Relaxed structures: TiGeSi2N4O2

In TiGeSi2N4O2, every Ti atom was replaced by Zr, Hf or Pb. Each began in the structure of TiGeSi2N4O2, and the atoms and the lattice relaxed within its symmetry.

HfGeSi2N4O2 (P1), relaxed in PBE (VASP):
10
Lattice="-5.5964 -0.0589 0.0542 -2.6213 0.0253 4.9737 0.1317 5.1593 0.0532" pbc="T T T"
Si -1.846 3.923 0.225
N -2.142 0.422 0.78
O -5.014 0.937 0.945
Si -0.853 1.367 1.6
N -1.235 3.034 1.563
N -6.546 0.731 3.288
Hf -1.635 4.084 3.286
O -3.467 3.891 3.909
N -5.989 3.229 4.761
Ge -6.174 1.414 4.966

HfGeSi2N4O2 (P1), held on the lattice of TiGeSi2N4O2, relaxed in PBE (VASP):
10
Lattice="-5.5098 -0.0008 0.0009 -2.5342 0.026 4.9141 0.0772 5.0962 0.0269" pbc="T T T"
Si -1.847 3.904 0.172
N -2.078 0.467 0.69
O -4.889 0.911 0.987
N -1.167 3.037 1.488
Si -0.836 1.366 1.573
N -6.511 0.814 3.207
Hf -1.603 3.999 3.241
O -3.464 3.811 3.743
N -5.922 3.244 4.718
Ge -6.047 1.433 4.878
